Relaxed structures: PtNiAl3

In PtNiAl3, one Pt atom in 6 was replaced by Fe, Co or Ir. All runs used one cell of 30 atoms, in which the atoms and the lattice relaxed.

Fe substituting for Pt in PtNiAl3 (P3m1), 1 in 6, relaxed in r2SCAN (VASP):
{"group": "P31m", "cell": {"a": 7.093, "c": 10.035}, "sites": [["Al", "1a", 0, 0, 0.1676], ["Al", "1a", 0, 0, 0.6827], ["Al", "2b", "1/3", "2/3", 0.1733], ["Al", "2b", "1/3", "2/3", 0.6756], ["Al", "3c", 0, 0.318, 0.8226], ["Al", "3c", 0, 0.3334, 0.3181], ["Al", "3c", 0, 0.6673, 0.5115], ["Al", "3c", 0, 0.677, 0.0008], ["Fe", "1a", 0, 0, 0.9276], ["Ni", "3c", 0, 0.3336, 0.5768], ["Ni", "3c", 0, 0.3357, 0.0754], ["Pt", "1a", 0, 0, 0.4217], ["Pt", "2b", "1/3", "2/3", 0.4222], ["Pt", "2b", "1/3", "2/3", 0.9215]]}

Fe substituting for Pt in PtNiAl3 (P3m1), 1 in 6, relaxed in PBEsol (VASP):
{"group": "P31m", "cell": {"a": 7.089, "c": 10.032}, "sites": [["Al", "1a", 0, 0, 0.3173], ["Al", "1a", 0, 0, 0.8322], ["Al", "2b", "1/3", "2/3", 0.324], ["Al", "2b", "1/3", "2/3", 0.8264], ["Al", "3c", 0, 0.3184, 0.1778], ["Al", "3c", 0, 0.3333, 0.6821], ["Al", "3c", 0, 0.6673, 0.4885], ["Al", "3c", 0, 0.677, 0.9991], ["Fe", "1a", 0, 0, 0.0723], ["Ni", "3c", 0, 0.3337, 0.4239], ["Ni", "3c", 0, 0.336, 0.9253], ["Pt", "1a", 0, 0, 0.5776], ["Pt", "2b", "1/3", "2/3", 0.0777], ["Pt", "2b", "1/3", "2/3", 0.5771]]}

Co substituting for Pt in PtNiAl3 (P3m1), 1 in 6, relaxed in r2SCAN (VASP):
{"group": "P31m", "cell": {"a": 7.092, "c": 10.022}, "sites": [["Al", "1a", 0, 0, 0.3184], ["Al", "1a", 0, 0, 0.8326], ["Al", "2b", "1/3", "2/3", 0.3244], ["Al", "2b", "1/3", "2/3", 0.8268], ["Al", "3c", 0, 0.32, 0.1775], ["Al", "3c", 0, 0.3327, 0.6819], ["Al", "3c", 0, 0.667, 0.4885], ["Al", "3c", 0, 0.677, 0.9985], ["Co", "1a", 0, 0, 0.0731], ["Ni", "3c", 0, 0.3327, 0.4227], ["Ni", "3c", 0, 0.3342, 0.9253], ["Pt", "1a", 0, 0, 0.5783], ["Pt", "2b", "1/3", "2/3", 0.0782], ["Pt", "2b", "1/3", "2/3", 0.5778]]}

Co substituting for Pt in PtNiAl3 (P3m1), 1 in 6, relaxed in PBEsol (VASP):
{"group": "P31m", "cell": {"a": 7.087, "c": 10.019}, "sites": [["Al", "1a", 0, 0, 0.1676], ["Al", "1a", 0, 0, 0.6817], ["Al", "2b", "1/3", "2/3", 0.1736], ["Al", "2b", "1/3", "2/3", 0.676], ["Al", "3c", 0, 0.3229, 0.0016], ["Al", "3c", 0, 0.333, 0.5115], ["Al", "3c", 0, 0.6674, 0.3179], ["Al", "3c", 0, 0.6796, 0.8221], ["Co", "1a", 0, 0, 0.9269], ["Ni", "3c", 0, 0.6654, 0.0741], ["Ni", "3c", 0, 0.6673, 0.5767], ["Pt", "1a", 0, 0, 0.4223], ["Pt", "2b", "1/3", "2/3", 0.4229], ["Pt", "2b", "1/3", "2/3", 0.9225]]}

Ir substituting for Pt in PtNiAl3 (P3m1), 1 in 6, relaxed in r2SCAN (VASP):
{"group": "P31m", "cell": {"a": 7.122, "c": 10.073}, "sites": [["Al", "1a", 0, 0, 0.3235], ["Al", "1a", 0, 0, 0.8266], ["Al", "2b", "1/3", "2/3", 0.3257], ["Al", "2b", "1/3", "2/3", 0.8263], ["Al", "3c", 0, 0.3273, 0.1805], ["Al", "3c", 0, 0.3339, 0.6811], ["Al", "3c", 0, 0.667, 0.4897], ["Al", "3c", 0, 0.6689, 0.9946], ["Ir", "1a", 0, 0, 0.0758], ["Ni", "3c", 0, 0.334, 0.4241], ["Ni", "3c", 0, 0.3353, 0.9231], ["Pt", "1a", 0, 0, 0.5779], ["Pt", "2b", "1/3", "2/3", 0.0785], ["Pt", "2b", "1/3", "2/3", 0.5781]]}

Ir substituting for Pt in PtNiAl3 (P3m1), 1 in 6, relaxed in PBEsol (VASP):
{"group": "P31m", "cell": {"a": 7.117, "c": 10.069}, "sites": [["Al", "1a", 0, 0, 0.1737], ["Al", "1a", 0, 0, 0.6767], ["Al", "2b", "1/3", "2/3", 0.1741], ["Al", "2b", "1/3", "2/3", 0.6747], ["Al", "3c", 0, 0.3312, 0.0055], ["Al", "3c", 0, 0.333, 0.5102], ["Al", "3c", 0, 0.6662, 0.3187], ["Al", "3c", 0, 0.6725, 0.8192], ["Ir", "1a", 0, 0, 0.9247], ["Ni", "3c", 0, 0.6648, 0.0762], ["Ni", "3c", 0, 0.666, 0.5753], ["Pt", "1a", 0, 0, 0.4228], ["Pt", "2b", "1/3", "2/3", 0.4225], ["Pt", "2b", "1/3", "2/3", 0.9222]]}
